Relaxed structures: Pb3CdSSe3

Sheets with different numbers of (001) layers were taken from layered Pb3CdSSe3, stacked as in the bulk. Indices refer to the conventional cell of the ordered crystal (Imm2). Each sheet stands free in vacuum, and its atoms and in-plane lattice relaxed.

A sheet of Pb3CdSSe3 (Imm2), 1 layer, relaxed in r2SCAN+rVV10:
8
Lattice="8.4001 0 0 0 4.1771 0 0 0 16.3028" pbc="T T F"
Se 4.2 0 6.499
Pb 2.052 2.089 6.765
Pb 6.348 2.089 6.765
S 0 0 7.143
Cd 4.2 0 9.197
Se 2.325 2.089 9.593
Se 6.075 2.089 9.593
Pb 0 0 9.769

A sheet of Pb3CdSSe3 (Imm2), 1 layer, relaxed in rVV10:
8
Lattice="8.5399 0 0 0 4.2526 0 0 0 16.3028" pbc="T T F"
Se 4.27 0 6.466
Pb 2.091 2.126 6.761
Pb 6.449 2.126 6.761
S 0 0 7.051
Cd 4.27 0 9.229
Pb 0 0 9.741
Se 2.36 2.126 9.656
Se 6.18 2.126 9.656

A sheet of Pb3CdSSe3 (Imm2), 2 layers, relaxed in r2SCAN+rVV10:
16
Lattice="8.4616 0 0 0 4.1422 0 0 0 22.5022" pbc="T T F"
Se 4.231 0 6.509
Pb 2.059 2.071 6.794
Pb 6.403 2.071 6.794
S 0 0 7.135
Cd 4.231 0 9.198
Se 2.359 2.071 9.64
Se 6.103 2.071 9.64
Pb 0 0 9.816
Se 0 2.071 12.712
Pb 2.203 0 12.898
Pb 6.259 0 12.898
S 4.231 2.071 13.329
Cd 0 2.071 15.411
Se 1.896 0 15.751
Se 6.566 0 15.751
Pb 4.231 2.071 15.964

A sheet of Pb3CdSSe3 (Imm2), 2 layers, relaxed in rVV10:
16
Lattice="8.6172 0 0 0 4.2098 0 0 0 22.5022" pbc="T T F"
Se 4.309 0 6.428
Pb 2.096 2.105 6.754
Pb 6.521 2.105 6.754
S 0 0 7.035
Cd 4.309 0 9.175
Se 2.405 2.105 9.663
Se 6.212 2.105 9.663
Pb 0 0 9.785
Se 0 2.105 12.708
Pb 2.247 0 12.916
Pb 6.37 0 12.916
S 4.309 2.105 13.301
Cd 0 2.105 15.475
Se 1.933 0 15.837
Se 6.684 0 15.837
Pb 4.309 2.105 15.994
